Relaxed structures: TiNi2Al

In TiNi2Al, one Al atom in 8 was replaced by Zn or Tl. All runs used one cell of 32 atoms, in which the atoms and the lattice relaxed.

TiNi2Al (P63/mmc), relaxed in vdW-DF3-opt2 (Quantum ESPRESSO):
{"group": "P6_3/mmc", "cell": {"a": 3.995, "c": 7.565}, "sites": [["Al", "2a", 0, 0, 0], ["Ni", "4f", "1/3", "2/3", 0.0871], ["Ti", "2d", "1/3", "2/3", 0.75]]}

TiNi2Al (P63/mmc), relaxed in r2SCAN+SOC (our DFT code):
{"group": "P6_3/mmc", "cell": {"a": 3.988, "c": 7.583}, "sites": [["Al", "2a", 0, 0, 0], ["Ni", "4f", "1/3", "2/3", 0.0865], ["Ti", "2d", "1/3", "2/3", 0.75]]}

TiNi2Al (P63/mmc), relaxed in HSE06 (our DFT code):
{"group": "P6_3/mmc", "cell": {"a": 3.974, "c": 7.601}, "sites": [["Al", "2a", 0, 0, 0], ["Ni", "4f", "1/3", "2/3", 0.585], ["Ti", "2c", "1/3", "2/3", 0.25]]}

Zn substituting for Al in TiNi2Al (P63/mmc), 1 in 8, relaxed in r2SCAN (our DFT code):
{"group": "P-3m1", "cell": {"a": 7.979, "c": 7.569}, "sites": [["Al", "1b", 0, 0, 0.5], ["Al", "3e", 0, 0.5, 0], ["Al", "3f", 0, 0.5, 0.5], ["Ni", "2d", "1/3", "2/3", 0.5859], ["Ni", "2d", "1/3", "2/3", 0.9119], ["Ni", "6i", 0.1665, 0.333, 0.4134], ["Ni", "6i", 0.1676, 0.3352, 0.0866], ["Ti", "2d", "1/3", "2/3", 0.2488], ["Ti", "6i", 0.1657, 0.3315, 0.7507], ["Zn", "1a", 0, 0, 0]]}

Zn substituting for Al in TiNi2Al (P63/mmc), 1 in 8, relaxed in PBEsol (our DFT code):
{"group": "P-3m1", "cell": {"a": 7.971, "c": 7.503}, "sites": [["Al", "1b", 0, 0, 0.5], ["Al", "3e", 0, 0.5, 0], ["Al", "3f", 0, 0.5, 0.5], ["Ni", "2d", "1/3", "2/3", 0.5864], ["Ni", "2d", "1/3", "2/3", 0.9121], ["Ni", "6i", 0.1666, 0.3331, 0.4134], ["Ni", "6i", 0.1675, 0.335, 0.0869], ["Ti", "2d", "1/3", "2/3", 0.2492], ["Ti", "6i", 0.1655, 0.331, 0.7508], ["Zn", "1a", 0, 0, 0]]}

Zn substituting for Al in TiNi2Al (P63/mmc), 1 in 8, relaxed in vdW-DF3-opt2 (Quantum ESPRESSO):
{"group": "P-3m1", "cell": {"a": 7.993, "c": 7.549}, "sites": [["Al", "1b", 0, 0, 0.5], ["Al", "3e", 0, 0.5, 0], ["Al", "3f", 0, 0.5, 0.5], ["Ni", "2d", "1/3", "2/3", 0.5866], ["Ni", "2d", "1/3", "2/3", 0.9114], ["Ni", "6i", 0.1665, 0.3331, 0.413], ["Ni", "6i", 0.1677, 0.3354, 0.0873], ["Ti", "2d", "1/3", "2/3", 0.2491], ["Ti", "6i", 0.1656, 0.3311, 0.7508], ["Zn", "1a", 0, 0, 0]]}

Zn substituting for Al in TiNi2Al (P63/mmc), 1 in 8, relaxed in r2SCAN+SOC (our DFT code):
{"group": "P-3m1", "cell": {"a": 7.98, "c": 7.569}, "sites": [["Al", "1b", 0, 0, 0.5], ["Al", "3e", 0, 0.5, 0], ["Al", "3f", 0, 0.5, 0.5], ["Ni", "2d", "1/3", "2/3", 0.0881], ["Ni", "2d", "1/3", "2/3", 0.4141], ["Ni", "6i", 0.1665, 0.333, 0.5866], ["Ni", "6i", 0.1676, 0.3351, 0.9134], ["Ti", "2d", "1/3", "2/3", 0.7512], ["Ti", "6i", 0.1657, 0.3315, 0.2493], ["Zn", "1a", 0, 0, 0]]}

Zn substituting for Al in TiNi2Al (P63/mmc), 1 in 8, relaxed in HSE06 (our DFT code):
{"group": "P-3m1", "cell": {"a": 7.959, "c": 7.582}, "sites": [["Al", "1b", 0, 0, 0.5], ["Al", "3e", 0, 0.5, 0], ["Al", "3f", 0, 0.5, 0.5], ["Ni", "2d", "1/3", "2/3", 0.5835], ["Ni", "2d", "1/3", "2/3", 0.9125], ["Ni", "6i", 0.1664, 0.3329, 0.415], ["Ni", "6i", 0.1683, 0.3365, 0.0853], ["Ti", "2d", "1/3", "2/3", 0.2481], ["Ti", "6i", 0.1657, 0.3314, 0.7509], ["Zn", "1a", 0, 0, 0]]}

Tl substituting for Al in TiNi2Al (P63/mmc), 1 in 8, relaxed in r2SCAN (our DFT code):
{"group": "P-3m1", "cell": {"a": 8.053, "c": 7.582}, "sites": [["Al", "1b", 0, 0, 0.5], ["Al", "3e", 0, 0.5, 0], ["Al", "3f", 0, 0.5, 0.5], ["Ni", "2d", "1/3", "2/3", 0.0885], ["Ni", "2d", "1/3", "2/3", 0.4159], ["Ni", "6i", 0.1662, 0.3325, 0.5853], ["Ni", "6i", 0.1742, 0.3485, 0.9103], ["Ti", "2d", "1/3", "2/3", 0.7503], ["Ti", "6i", 0.17, 0.34, 0.2528], ["Tl", "1a", 0, 0, 0]]}

Tl substituting for Al in TiNi2Al (P63/mmc), 1 in 8, relaxed in PBEsol (our DFT code):
{"group": "P-3m1", "cell": {"a": 8.042, "c": 7.518}, "sites": [["Al", "1b", 0, 0, 0.5], ["Al", "3e", 0, 0.5, 0], ["Al", "3f", 0, 0.5, 0.5], ["Ni", "2d", "1/3", "2/3", 0.585], ["Ni", "2d", "1/3", "2/3", 0.9119], ["Ni", "6i", 0.1663, 0.3325, 0.4149], ["Ni", "6i", 0.1741, 0.3482, 0.0901], ["Ti", "2d", "1/3", "2/3", 0.2503], ["Ti", "6i", 0.1697, 0.3394, 0.7476], ["Tl", "1a", 0, 0, 0]]}

Tl substituting for Al in TiNi2Al (P63/mmc), 1 in 8, relaxed in vdW-DF3-opt2 (Quantum ESPRESSO):
{"group": "P-3m1", "cell": {"a": 8.068, "c": 7.562}, "sites": [["Al", "1b", 0, 0, 0.5], ["Al", "3e", 0, 0.5, 0], ["Al", "3f", 0, 0.5, 0.5], ["Ni", "2d", "1/3", "2/3", 0.089], ["Ni", "2d", "1/3", "2/3", 0.4149], ["Ni", "6i", 0.1662, 0.3324, 0.5855], ["Ni", "6i", 0.1746, 0.3491, 0.9093], ["Ti", "2d", "1/3", "2/3", 0.7497], ["Ti", "6i", 0.1698, 0.3396, 0.2525], ["Tl", "1a", 0, 0, 0]]}

Tl substituting for Al in TiNi2Al (P63/mmc), 1 in 8, relaxed in r2SCAN+SOC (our DFT code):
{"group": "P-3m1", "cell": {"a": 8.051, "c": 7.582}, "sites": [["Al", "1b", 0, 0, 0.5], ["Al", "3e", 0, 0.5, 0], ["Al", "3f", 0, 0.5, 0.5], ["Ni", "2d", "1/3", "2/3", 0.0884], ["Ni", "2d", "1/3", "2/3", 0.4157], ["Ni", "6i", 0.1663, 0.3325, 0.5852], ["Ni", "6i", 0.174, 0.3481, 0.9103], ["Ti", "2d", "1/3", "2/3", 0.7503], ["Ti", "6i", 0.1698, 0.3397, 0.2527], ["Tl", "1a", 0, 0, 0]]}

Tl substituting for Al in TiNi2Al (P63/mmc), 1 in 8, relaxed in HSE06 (our DFT code):
{"group": "P-3m1", "cell": {"a": 8.03, "c": 7.59}, "sites": [["Al", "1b", 0, 0, 0.5], ["Al", "3e", 0, 0.5, 0], ["Al", "3f", 0, 0.5, 0.5], ["Ni", "2d", "1/3", "2/3", 0.5818], ["Ni", "2d", "1/3", "2/3", 0.9115], ["Ni", "6i", 0.1662, 0.3325, 0.4161], ["Ni", "6i", 0.1744, 0.3487, 0.0877], ["Ti", "2d", "1/3", "2/3", 0.2484], ["Ti", "6i", 0.1702, 0.3404, 0.7468], ["Tl", "1a", 0, 0, 0]]}
